Relaxed structures: Nb2Mn3Pd

In Nb2Mn3Pd, one Pd atom in 6 was replaced by Li, Ag or Pt. All runs used one cell of 36 atoms, in which the atoms and the lattice relaxed.

Nb2Mn3Pd (P63/mmc), relaxed in r2SCAN+rVV10+SOC:
{"group": "P6_3/mmc", "cell": {"a": 4.754, "c": 8.299}, "sites": [["Mn", "6h", 0.177, 0.3541, 0.75], ["Nb", "4f", "1/3", "2/3", 0.0736], ["Pd", "2a", 0, 0, 0]]}

Li substituting for Pd in Nb2Mn3Pd (P63/mmc), 1 in 6, relaxed in r2SCAN:
{"group": "P-31m", "cell": {"a": 8.237, "c": 8.3}, "sites": [["Li", "1a", 0, 0, 0], ["Mn", "6k", 0, 0.1736, 0.7542], ["Mn", "12l", 0.1568, 0.4882, 0.75], ["Nb", "6k", 0, 0.3307, 0.0725], ["Nb", "6k", 0, 0.3334, 0.4272], ["Pd", "1b", 0, 0, 0.5], ["Pd", "2c", "1/3", "2/3", 0], ["Pd", "2d", "1/3", "2/3", 0.5]]}

Li substituting for Pd in Nb2Mn3Pd (P63/mmc), 1 in 6, relaxed in PBEsol:
{"group": "P-31m", "cell": {"a": 8.218, "c": 8.189}, "sites": [["Li", "1a", 0, 0, 0], ["Mn", "6k", 0, 0.1739, 0.2459], ["Mn", "12l", 0.1561, 0.4874, 0.25], ["Nb", "6k", 0, 0.3309, 0.9291], ["Nb", "6k", 0, 0.3333, 0.5707], ["Pd", "1b", 0, 0, 0.5], ["Pd", "2c", "1/3", "2/3", 0], ["Pd", "2d", "1/3", "2/3", 0.5]]}

Li substituting for Pd in Nb2Mn3Pd (P63/mmc), 1 in 6, relaxed in r2SCAN+rVV10+SOC:
{"group": "P-31m", "cell": {"a": 8.218, "c": 8.271}, "sites": [["Li", "1a", 0, 0, 0], ["Mn", "6k", 0, 0.1735, 0.7543], ["Mn", "12l", 0.1569, 0.4883, 0.75], ["Nb", "6k", 0, 0.3307, 0.0723], ["Nb", "6k", 0, 0.3334, 0.4276], ["Pd", "1b", 0, 0, 0.5], ["Pd", "2c", "1/3", "2/3", 0], ["Pd", "2d", "1/3", "2/3", 0.5]]}

Ag substituting for Pd in Nb2Mn3Pd (P63/mmc), 1 in 6, relaxed in r2SCAN:
{"group": "P-31m", "cell": {"a": 8.267, "c": 8.332}, "sites": [["Ag", "1a", 0, 0, 0], ["Mn", "6k", 0, 0.179, 0.7486], ["Mn", "12l", 0.1566, 0.4898, 0.7498], ["Nb", "6k", 0, 0.3335, 0.4275], ["Nb", "6k", 0, 0.3352, 0.0745], ["Pd", "1b", 0, 0, 0.5], ["Pd", "2c", "1/3", "2/3", 0], ["Pd", "2d", "1/3", "2/3", 0.5]]}

Ag substituting for Pd in Nb2Mn3Pd (P63/mmc), 1 in 6, relaxed in PBEsol:
{"group": "P-31m", "cell": {"a": 8.248, "c": 8.219}, "sites": [["Ag", "1a", 0, 0, 0], ["Mn", "6k", 0, 0.1798, 0.7483], ["Mn", "12l", 0.1559, 0.4891, 0.7498], ["Nb", "6k", 0, 0.3334, 0.4293], ["Nb", "6k", 0, 0.3353, 0.0726], ["Pd", "1b", 0, 0, 0.5], ["Pd", "2c", "1/3", "2/3", 0], ["Pd", "2d", "1/3", "2/3", 0.5]]}

Ag substituting for Pd in Nb2Mn3Pd (P63/mmc), 1 in 6, relaxed in r2SCAN+rVV10+SOC:
{"group": "P-31m", "cell": {"a": 8.247, "c": 8.304}, "sites": [["Ag", "1a", 0, 0, 0], ["Mn", "6k", 0, 0.1789, 0.7486], ["Mn", "12l", 0.1567, 0.4899, 0.7498], ["Nb", "6k", 0, 0.3335, 0.4277], ["Nb", "6k", 0, 0.3352, 0.0742], ["Pd", "1b", 0, 0, 0.5], ["Pd", "2c", "1/3", "2/3", 0], ["Pd", "2d", "1/3", "2/3", 0.5]]}

Pt substituting for Pd in Nb2Mn3Pd (P63/mmc), 1 in 6, relaxed in r2SCAN:
{"group": "P-31m", "cell": {"a": 8.257, "c": 8.327}, "sites": [["Mn", "6k", 0, 0.1777, 0.7496], ["Mn", "12l", 0.1561, 0.4897, 0.75], ["Nb", "6k", 0, 0.3332, 0.4258], ["Nb", "6k", 0, 0.3334, 0.0735], ["Pd", "1b", 0, 0, 0.5], ["Pd", "2c", "1/3", "2/3", 0], ["Pd", "2d", "1/3", "2/3", 0.5], ["Pt", "1a", 0, 0, 0]]}

Pt substituting for Pd in Nb2Mn3Pd (P63/mmc), 1 in 6, relaxed in PBEsol:
{"group": "P-31m", "cell": {"a": 8.241, "c": 8.212}, "sites": [["Mn", "6k", 0, 0.1784, 0.2504], ["Mn", "12l", 0.1553, 0.4891, 0.25], ["Nb", "6k", 0, 0.3333, 0.5721], ["Nb", "6k", 0, 0.3334, 0.9285], ["Pd", "1b", 0, 0, 0.5], ["Pd", "2c", "1/3", "2/3", 0], ["Pd", "2d", "1/3", "2/3", 0.5], ["Pt", "1a", 0, 0, 0]]}

Pt substituting for Pd in Nb2Mn3Pd (P63/mmc), 1 in 6, relaxed in r2SCAN+rVV10+SOC:
{"group": "P-31m", "cell": {"a": 8.238, "c": 8.297}, "sites": [["Mn", "6k", 0, 0.1776, 0.7497], ["Mn", "12l", 0.1562, 0.4898, 0.75], ["Nb", "6k", 0, 0.3332, 0.4261], ["Nb", "6k", 0, 0.3333, 0.0731], ["Pd", "1b", 0, 0, 0.5], ["Pd", "2c", "1/3", "2/3", 0], ["Pd", "2d", "1/3", "2/3", 0.5], ["Pt", "1a", 0, 0, 0]]}
